Relaxed structures: Ag2GeSTe2

Films of Ag2GeSTe2 with (010) faces were cut to different thicknesses. Each has the bulk's composition, and bare surfaces. Indices refer to the conventional cell of the ordered crystal (Cmc21). The in-plane lattice was held at the bulk's, and all atoms relaxed.

The (010) surface of Ag2GeSTe2 (Cmc21), 3.6 Å film, relaxed in HSE06:
12
Lattice="6.828 0 0 0 13.2967 0 0 0 14.5952" pbc="T T F"
Te 0.85 2.131 6.12
Te 0.85 11.166 6.12
Ge 6.546 0 6.815
S 1.16 6.648 6.957
Ag 6.733 4.461 7.247
Ag 6.733 8.835 7.247
Ag 3.319 2.187 7.348
Ag 3.319 11.11 7.348
S 4.574 0 7.639
Ge 3.132 6.648 7.781
Te 4.264 4.517 8.475
Te 4.264 8.779 8.475

The (010) surface of Ag2GeSTe2 (Cmc21), 3.6 Å film, relaxed in PBEsol:
12
Lattice="6.8383 0 0 0 12.9712 0 0 0 14.5952" pbc="T T F"
Te 0.888 2.134 6.155
Te 0.888 10.837 6.155
Ge 6.55 0 6.81
S 1.105 6.486 7.044
Ag 3.319 2.121 7.322
Ag 6.738 4.364 7.273
Ag 6.738 8.607 7.273
Ag 3.319 10.85 7.322
S 4.524 0 7.551
Ge 3.131 6.486 7.786
Te 4.307 4.351 8.44
Te 4.307 8.62 8.44

The (010) surface of Ag2GeSTe2 (Cmc21), 3.6 Å film, relaxed in r2SCAN:
12
Lattice="6.8607 0 0 0 13.2102 0 0 0 14.5952" pbc="T T F"
Te 0.864 2.136 6.138
Te 0.864 11.074 6.138
Ge 6.572 0 6.808
S 1.144 6.605 7.009
Ag 3.338 2.174 7.326
Ag 6.769 4.431 7.27
Ag 6.769 8.779 7.27
Ag 3.338 11.037 7.326
S 4.575 0 7.586
Ge 3.141 6.605 7.787
Te 4.295 4.469 8.458
Te 4.295 8.741 8.458

The (010) surface of Ag2GeSTe2 (Cmc21), 7.3 Å film, relaxed in HSE06:
24
Lattice="6.828 0 0 0 13.2967 0 0 0 18.2443" pbc="T T F"
Te 0.429 2.091 6.724
Te 0.429 11.206 6.724
Te 4.562 4.553 7.104
Te 4.562 8.744 7.104
Ge 3.145 6.648 7.239
S 1.036 6.648 7.304
Ag 3.033 2.322 7.528
Ag 3.033 10.975 7.528
Ge 6.681 0 8.043
S 4.205 0 8.112
Ag 0.486 4.301 8.43
Ag 0.486 8.996 8.43
Ag 3.9 4.301 9.814
Ag 3.9 8.996 9.814
S 0.791 0 10.132
Ge 3.267 0 10.201
Ag 6.447 2.322 10.717
Ag 6.447 10.975 10.717
S 4.45 6.648 10.94
Ge 6.559 6.648 11.005
Te 1.148 4.553 11.14
Te 1.148 8.744 11.14
Te 3.843 2.091 11.52
Te 3.843 11.206 11.52

The (010) surface of Ag2GeSTe2 (Cmc21), 7.3 Å film, relaxed in PBEsol:
24
Lattice="6.8383 0 0 0 12.9712 0 0 0 18.2443" pbc="T T F"
Te 0.491 2.078 6.767
Te 0.491 10.893 6.767
Te 4.626 4.391 7.146
Te 4.626 8.581 7.146
S 1.021 6.486 7.347
Ge 3.162 6.486 7.306
Ag 3.012 2.299 7.716
Ag 3.012 10.672 7.716
S 4.145 0 8.06
Ge 6.624 0 8.084
Ag 0.464 4.235 8.454
Ag 0.464 8.736 8.454
Ag 3.883 4.235 9.79
Ag 3.883 8.736 9.79
S 0.725 0 10.184
Ge 3.205 0 10.16
Ag 6.431 2.299 10.528
Ag 6.431 10.672 10.528
S 4.44 6.486 10.897
Ge 6.581 6.486 10.938
Te 1.206 4.391 11.099
Te 1.206 8.581 11.099
Te 3.91 2.078 11.477
Te 3.91 10.893 11.477

The (010) surface of Ag2GeSTe2 (Cmc21), 7.3 Å film, relaxed in r2SCAN:
24
Lattice="6.8607 0 0 0 13.2102 0 0 0 18.2443" pbc="T T F"
Te 0.459 2.083 6.731
Te 0.459 11.127 6.731
Te 4.583 4.522 7.065
Te 4.583 8.688 7.065
Ge 3.14 6.605 7.22
S 1.031 6.605 7.398
Ag 3.021 2.357 7.649
Ag 3.021 10.853 7.649
S 4.193 0 8.096
Ge 6.689 0 8.058
Ag 0.531 4.231 8.47
Ag 0.531 8.979 8.47
Ag 3.961 4.231 9.774
Ag 3.961 8.979 9.774
S 0.763 0 10.149
Ge 3.259 0 10.186
Ag 6.451 2.357 10.595
Ag 6.451 10.853 10.595
S 4.461 6.605 10.846
Ge 6.57 6.605 11.024
Te 1.153 4.522 11.179
Te 1.153 8.688 11.179
Te 3.89 2.083 11.513
Te 3.89 11.127 11.513

The (010) surface of Ag2GeSTe2 (Cmc21), 10.9 Å film, relaxed in HSE06:
36
Lattice="6.828 0 0 0 13.2967 0 0 0 21.8933" pbc="T T F"
S 1.011 6.648 6.474
Te 0.445 2.059 6.618
Te 0.445 11.237 6.618
Ge 3.022 6.648 7.133
Ag 3.064 2.154 7.32
Ag 3.064 11.143 7.32
Te 4.368 4.562 7.483
Te 4.368 8.735 7.483
Ag 0.357 4.591 7.864
Ag 0.357 8.705 7.864
Ge 6.801 0 8.019
S 4.306 0 8.077
S 1.025 0 10.128
Ge 3.421 0 10.19
Ag 3.546 4.712 10.174
Ag 3.546 8.585 10.174
Te 0.786 4.497 10.59
Te 0.786 8.799 10.59
Te 4.2 2.151 11.304
Te 4.2 11.146 11.304
Ag 0.132 1.937 11.719
Ge 0.007 6.648 11.704
Ag 0.132 11.36 11.719
S 4.439 6.648 11.765
S 0.892 6.648 13.816
Ge 3.387 6.648 13.874
Ag 3.771 2.057 14.029
Ag 3.771 11.24 14.029
Te 0.954 2.086 14.41
Te 0.954 11.21 14.41
Ag 6.478 4.494 14.574
Ag 6.478 8.802 14.574
Ge 6.436 0 14.76
Te 3.859 4.589 15.275
Te 3.859 8.708 15.275
S 4.425 0 15.419

The (010) surface of Ag2GeSTe2 (Cmc21), 10.9 Å film, relaxed in PBEsol:
36
Lattice="6.8383 0 0 0 12.9712 0 0 0 21.8933" pbc="T T F"
Te 0.461 2.023 6.74
Te 0.461 10.948 6.74
S 1.024 6.486 6.815
Te 4.558 4.405 7.435
Te 4.558 8.566 7.435
Ge 3.077 6.486 7.467
Ag 3.007 2.216 7.57
Ag 3.007 10.755 7.57
S 4.163 0 8.041
Ag 0.491 4.4 8.092
Ag 0.491 8.571 8.092
Ge 6.678 0 8.176
Ag 3.436 4.7 9.93
Ag 3.436 8.271 9.93
Ge 3.332 0 10.189
S 0.939 0 10.287
Te 0.833 4.276 10.76
Te 0.833 8.695 10.76
Te 4.252 2.209 11.133
Te 4.252 10.762 11.133
S 4.359 6.486 11.607
Ge 6.752 6.486 11.704
Ag 0.017 1.785 11.964
Ag 0.017 11.186 11.964
Ge 3.259 6.486 13.718
Ag 3.91 2.086 13.801
Ag 3.91 10.885 13.801
S 0.743 6.486 13.853
Ag 6.426 4.27 14.323
Ag 6.426 8.701 14.323
Ge 6.496 0 14.426
Te 1.139 2.081 14.458
Te 1.139 10.891 14.458
S 4.443 0 15.079
Te 3.88 4.463 15.153
Te 3.88 8.509 15.153

The (010) surface of Ag2GeSTe2 (Cmc21), 10.9 Å film, relaxed in r2SCAN:
36
Lattice="6.8607 0 0 0 13.2102 0 0 0 21.8933" pbc="T T F"
Te 0.452 2.044 6.658
S 0.977 6.605 6.668
Te 0.452 11.167 6.658
Ge 3.025 6.605 7.221
Te 4.446 4.529 7.396
Te 4.446 8.681 7.396
Ag 3.038 2.201 7.451
Ag 3.038 11.01 7.451
S 4.261 0 8.049
Ag 0.388 4.479 7.985
Ag 0.388 8.731 7.985
Ge 6.785 0 8.08
Ag 3.564 4.707 10.045
Ag 3.564 8.503 10.045
S 1.009 0 10.192
Ge 3.411 0 10.177
Te 0.843 4.432 10.674
Te 0.843 8.778 10.674
Te 4.274 2.173 11.219
Te 4.274 11.037 11.219
S 4.44 6.605 11.701
Ge 6.841 6.605 11.716
Ag 0.133 1.898 11.849
Ag 0.133 11.312 11.849
S 0.831 6.605 13.845
Ge 3.355 6.605 13.813
Ag 3.819 2.126 13.909
Ag 3.819 11.084 13.909
Ag 6.468 4.405 14.443
Ag 6.468 8.806 14.443
Te 1.015 2.076 14.498
Te 1.015 11.134 14.498
Ge 6.455 0 14.672
S 4.407 0 15.225
Te 3.883 4.562 15.235
Te 3.883 8.649 15.235
